Relaxed structures: CrRh

In CrRh, a fraction x of the Rh atoms was replaced by Ir. Every composition used one cell of 8 atoms with 4 of these sites, and the atoms and the lattice relaxed.

Cr4IrRh3 (I4/mmm), relaxed in PBEsol (our DFT code):
{"group": "I4/mmm", "cell": {"a": 5.241, "c": 7.285}, "sites": [["Cr", "8f", 0.25, 0.25, 0.25], ["Ir", "2b", 0, 0, 0.5], ["Rh", "2a", 0, 0, 0], ["Rh", "4c", 0, 0.5, 0]]}

Cr4IrRh3 (I4/mmm), relaxed in LDA (VASP):
{"group": "I4/mmm", "cell": {"a": 5.205, "c": 7.229}, "sites": [["Cr", "8f", 0.25, 0.25, 0.25], ["Ir", "2b", 0, 0, 0.5], ["Rh", "2a", 0, 0, 0], ["Rh", "4c", 0, 0.5, 0]]}

Cr4IrRh3 (I4/mmm), relaxed in MS-PBEl (VASP):
{"group": "I4/mmm", "cell": {"a": 5.247, "c": 7.306}, "sites": [["Cr", "8f", 0.25, 0.25, 0.25], ["Ir", "2b", 0, 0, 0.5], ["Rh", "2a", 0, 0, 0], ["Rh", "4c", 0, 0.5, 0]]}

Cr4IrRh3 (I4/mmm), relaxed in HSE06 (our DFT code):
{"group": "I4/mmm", "cell": {"a": 5.232, "c": 7.285}, "sites": [["Cr", "8f", 0.25, 0.25, 0.25], ["Ir", "2b", 0, 0, 0.5], ["Rh", "2a", 0, 0, 0], ["Rh", "4c", 0, 0.5, 0]]}

Cr2IrRh (P4/mmm), relaxed in r2SCAN (our DFT code):
{"group": "P4/mmm", "cell": {"a": 3.732, "c": 3.659}, "sites": [["Cr", "2f", 0, 0.5, 0], ["Ir", "1d", 0.5, 0.5, 0.5], ["Rh", "1b", 0, 0, 0.5]]}

Cr2IrRh (P4/mmm), relaxed in PBEsol (our DFT code):
{"group": "P4/mmm", "cell": {"a": 3.715, "c": 3.645}, "sites": [["Cr", "2f", 0, 0.5, 0], ["Ir", "1d", 0.5, 0.5, 0.5], ["Rh", "1b", 0, 0, 0.5]]}

Cr2IrRh (P4/mmm), relaxed in LDA (VASP):
{"group": "P4/mmm", "cell": {"a": 3.693, "c": 3.618}, "sites": [["Cr", "2f", 0, 0.5, 0], ["Ir", "1d", 0.5, 0.5, 0.5], ["Rh", "1b", 0, 0, 0.5]]}

Cr2IrRh (P4/mmm), relaxed in MS-PBEl (VASP):
{"group": "P4/mmm", "cell": {"a": 3.717, "c": 3.651}, "sites": [["Cr", "2f", 0, 0.5, 0], ["Ir", "1d", 0.5, 0.5, 0.5], ["Rh", "1b", 0, 0, 0.5]]}

Cr2IrRh (P4/mmm), relaxed in HSE06 (our DFT code):
{"group": "P4/mmm", "cell": {"a": 3.71, "c": 3.641}, "sites": [["Cr", "2f", 0, 0.5, 0], ["Ir", "1d", 0.5, 0.5, 0.5], ["Rh", "1b", 0, 0, 0.5]]}

Cr4Ir3Rh (I4/mmm), relaxed in PBEsol (our DFT code):
{"group": "I4/mmm", "cell": {"a": 5.268, "c": 7.297}, "sites": [["Cr", "8f", 0.25, 0.25, 0.25], ["Ir", "2b", 0, 0, 0.5], ["Ir", "4c", 0, 0.5, 0], ["Rh", "2a", 0, 0, 0]]}

Cr4Ir3Rh (I4/mmm), relaxed in LDA (VASP):
{"group": "I4/mmm", "cell": {"a": 5.242, "c": 7.247}, "sites": [["Cr", "8f", 0.25, 0.25, 0.25], ["Ir", "2b", 0, 0, 0.5], ["Ir", "4c", 0, 0.5, 0], ["Rh", "2a", 0, 0, 0]]}

Cr4Ir3Rh (I4/mmm), relaxed in MS-PBEl (VASP):
{"group": "I4/mmm", "cell": {"a": 5.264, "c": 7.308}, "sites": [["Cr", "8f", 0.25, 0.25, 0.25], ["Ir", "2b", 0, 0, 0.5], ["Ir", "4c", 0, 0.5, 0], ["Rh", "2a", 0, 0, 0]]}

Cr4Ir3Rh (I4/mmm), relaxed in HSE06 (our DFT code):
{"group": "I4/mmm", "cell": {"a": 5.264, "c": 7.28}, "sites": [["Cr", "8f", 0.25, 0.25, 0.25], ["Ir", "2b", 0, 0, 0.5], ["Ir", "4c", 0, 0.5, 0], ["Rh", "2a", 0, 0, 0]]}

CrIr (P4/mmm), relaxed in r2SCAN (our DFT code):
{"group": "P4/mmm", "cell": {"a": 2.652, "c": 3.664}, "sites": [["Cr", "1a", 0, 0, 0], ["Ir", "1d", 0.5, 0.5, 0.5]]}

CrIr (P4/mmm), relaxed in LDA (VASP):
{"group": "P4/mmm", "cell": {"a": 2.629, "c": 3.629}, "sites": [["Cr", "1a", 0, 0, 0], ["Ir", "1d", 0.5, 0.5, 0.5]]}

CrIr (P4/mmm), relaxed in MS-PBEl (VASP):
{"group": "P4/mmm", "cell": {"a": 2.633, "c": 3.663}, "sites": [["Cr", "1a", 0, 0, 0], ["Ir", "1d", 0.5, 0.5, 0.5]]}

CrIr (P4/mmm), relaxed in HSE06 (our DFT code):
{"group": "P4/mmm", "cell": {"a": 2.639, "c": 3.642}, "sites": [["Cr", "1a", 0, 0, 0], ["Ir", "1d", 0.5, 0.5, 0.5]]}
